Relaxed structures: Sr2RuO4

In Sr2RuO4, one Sr atom in 10 was replaced by K or Y. All runs used one cell of 35 atoms, in which the atoms and the lattice relaxed.

Sr2RuO4 (I4/mmm), relaxed in HSEsol:
{"group": "I4/mmm", "cell": {"a": 3.793, "c": 12.68}, "sites": [["O", "4c", 0, 0.5, 0], ["O", "4e", 0, 0, 0.1619], ["Ru", "2a", 0, 0, 0], ["Sr", "4e", 0, 0, 0.352]]}

K substituting for Sr in Sr2RuO4 (I4/mmm), 1 in 10, relaxed in r2SCAN:
{"group": "I4", "cell": {"a": 8.583, "c": 12.866}, "sites": [["K", "2a", 0, 0, 0.0497], ["O", "2a", 0, 0, 0.2455], ["O", "2a", 0, 0, 0.5636], ["O", "4b", 0, 0.5, 0.3957], ["O", "8c", 0.099, 0.2005, 0.4001], ["O", "8c", 0.1012, 0.203, 0.8998], ["O", "8c", 0.102, 0.7021, 0.7387], ["O", "8c", 0.1027, 0.6861, 0.0604], ["Ru", "2a", 0, 0, 0.4015], ["Ru", "8c", 0.1, 0.7004, 0.9008], ["Sr", "2a", 0, 0, 0.7536], ["Sr", "8c", 0.0991, 0.7014, 0.2505], ["Sr", "8c", 0.1019, 0.6996, 0.5483]]}

K substituting for Sr in Sr2RuO4 (I4/mmm), 1 in 10, relaxed in PBEsol:
{"group": "I4", "cell": {"a": 8.537, "c": 12.76}, "sites": [["K", "2a", 0, 0, 0.05], ["O", "2a", 0, 0, 0.245], ["O", "2a", 0, 0, 0.5643], ["O", "4b", 0, 0.5, 0.3949], ["O", "8c", 0.0987, 0.2007, 0.4003], ["O", "8c", 0.1014, 0.2033, 0.8997], ["O", "8c", 0.1023, 0.7025, 0.7382], ["O", "8c", 0.1023, 0.6857, 0.0609], ["Ru", "2a", 0, 0, 0.4018], ["Ru", "8c", 0.0999, 0.7004, 0.9008], ["Sr", "2a", 0, 0, 0.7534], ["Sr", "8c", 0.0992, 0.7015, 0.2504], ["Sr", "8c", 0.1016, 0.6996, 0.5486]]}

K substituting for Sr in Sr2RuO4 (I4/mmm), 1 in 10, relaxed in HSE06:
{"group": "I4", "cell": {"a": 8.517, "c": 12.909}, "sites": [["K", "2a", 0, 0, 0.0511], ["O", "2a", 0, 0, 0.2464], ["O", "2a", 0, 0, 0.5631], ["O", "4b", 0, 0.5, 0.3955], ["O", "8c", 0.0995, 0.2003, 0.4003], ["O", "8c", 0.1003, 0.2029, 0.9], ["O", "8c", 0.1024, 0.7023, 0.7395], ["O", "8c", 0.1028, 0.6859, 0.0595], ["Ru", "2a", 0, 0, 0.4016], ["Ru", "8c", 0.1004, 0.7006, 0.9007], ["Sr", "2a", 0, 0, 0.7522], ["Sr", "8c", 0.099, 0.7012, 0.2494], ["Sr", "8c", 0.1019, 0.6993, 0.5492]]}

K substituting for Sr in Sr2RuO4 (I4/mmm), 1 in 10, relaxed in HSEsol:
{"group": "I4", "cell": {"a": 8.451, "c": 12.757}, "sites": [["K", "2a", 0, 0, 0.2506], ["O", "2a", 0, 0, 0.4457], ["O", "2a", 0, 0, 0.7635], ["O", "4b", 0, 0.5, 0.0959], ["O", "8c", 0.0999, 0.2001, 0.6003], ["O", "8c", 0.1002, 0.2025, 0.0999], ["O", "8c", 0.1023, 0.702, 0.9392], ["O", "8c", 0.1029, 0.6862, 0.2599], ["Ru", "2a", 0, 0, 0.6016], ["Ru", "8c", 0.1004, 0.7006, 0.1006], ["Sr", "2a", 0, 0, 0.9526], ["Sr", "8c", 0.0988, 0.7014, 0.4496], ["Sr", "8c", 0.102, 0.6994, 0.7489]]}

Y substituting for Sr in Sr2RuO4 (I4/mmm), 1 in 10, relaxed in r2SCAN:
{"group": "I4", "cell": {"a": 8.637, "c": 12.649}, "sites": [["O", "2a", 0, 0, 0.4264], ["O", "2a", 0, 0, 0.762], ["O", "4b", 0, 0.5, 0.1093], ["O", "8c", 0.091, 0.7311, 0.2636], ["O", "8c", 0.0982, 0.6914, 0.936], ["O", "8c", 0.0983, 0.195, 0.0956], ["O", "8c", 0.1004, 0.2009, 0.6026], ["Ru", "2a", 0, 0, 0.6016], ["Ru", "8c", 0.0984, 0.701, 0.099], ["Sr", "2a", 0, 0, 0.9521], ["Sr", "8c", 0.0975, 0.7014, 0.4548], ["Sr", "8c", 0.1096, 0.6994, 0.7458], ["Y", "2a", 0, 0, 0.2498]]}

Y substituting for Sr in Sr2RuO4 (I4/mmm), 1 in 10, relaxed in PBEsol:
{"group": "I4", "cell": {"a": 8.592, "c": 12.539}, "sites": [["O", "2a", 0, 0, 0.4268], ["O", "2a", 0, 0, 0.7624], ["O", "4b", 0, 0.5, 0.1113], ["O", "8c", 0.091, 0.7323, 0.2638], ["O", "8c", 0.098, 0.1947, 0.0948], ["O", "8c", 0.0982, 0.6898, 0.9356], ["O", "8c", 0.0998, 0.201, 0.6026], ["Ru", "2a", 0, 0, 0.6013], ["Ru", "8c", 0.0984, 0.7008, 0.099], ["Sr", "2a", 0, 0, 0.952], ["Sr", "8c", 0.0972, 0.7013, 0.4546], ["Sr", "8c", 0.111, 0.6995, 0.7458], ["Y", "2a", 0, 0, 0.2495]]}

Y substituting for Sr in Sr2RuO4 (I4/mmm), 1 in 10, relaxed in HSE06 (doubtful: this method may have relaxed the cell to another structure than the given one):
{"group": "I4", "cell": {"a": 8.588, "c": 12.71}, "sites": [["O", "2a", 0, 0, 0.43], ["O", "2a", 0, 0, 0.7613], ["O", "4b", 0, 0.5, 0.1251], ["O", "8c", 0.0906, 0.7395, 0.262], ["O", "8c", 0.0965, 0.2012, 0.0871], ["O", "8c", 0.0987, 0.6852, 0.9358], ["O", "8c", 0.1016, 0.2004, 0.6034], ["Ru", "2a", 0, 0, 0.6027], ["Ru", "8c", 0.1011, 0.701, 0.0985], ["Sr", "2a", 0, 0, 0.9501], ["Sr", "8c", 0.0953, 0.699, 0.4535], ["Sr", "8c", 0.1147, 0.6977, 0.7474], ["Y", "2a", 0, 0, 0.2547]]}

Y substituting for Sr in Sr2RuO4 (I4/mmm), 1 in 10, relaxed in HSEsol (doubtful: this method may have relaxed the cell to another structure than the given one):
{"group": "I4", "cell": {"a": 8.512, "c": 12.566}, "sites": [["O", "2a", 0, 0, 0.4299], ["O", "2a", 0, 0, 0.761], ["O", "4b", 0, 0.5, 0.1216], ["O", "8c", 0.0913, 0.7372, 0.2626], ["O", "8c", 0.0961, 0.1995, 0.0897], ["O", "8c", 0.0983, 0.6871, 0.9357], ["O", "8c", 0.1011, 0.2001, 0.6027], ["Ru", "2a", 0, 0, 0.602], ["Ru", "8c", 0.1013, 0.7014, 0.0988], ["Sr", "2a", 0, 0, 0.9504], ["Sr", "8c", 0.0965, 0.699, 0.4536], ["Sr", "8c", 0.1127, 0.6973, 0.7471], ["Y", "2a", 0, 0, 0.2528]]}
